Relaxed structures: ZrO2

In ZrO2, one Zr atom in 8 was replaced by Sc, Nb or Hf. All runs used one cell of 24 atoms, in which the atoms and the lattice relaxed.

Sc substituting for Zr in ZrO2 (P42/nmc), 1 in 8, spin-polarized, relaxed in r2SCAN (VASP):
{"group": "I-4m2", "cell": {"a": 7.239, "c": 10.352}, "sites": [["O", "8i", 0, 0.2473, 0.6508], ["O", "8i", 0, 0.2492, 0.4019], ["O", "8i", 0, 0.2516, 0.8997], ["O", "8i", 0, 0.2559, 0.1527], ["Sc", "2a", 0, 0, 0], ["Zr", "2b", 0, 0, 0.5], ["Zr", "4f", 0, 0.5, 0.5007], ["Zr", "8h", 0.25, 0.25, 0.25]]}
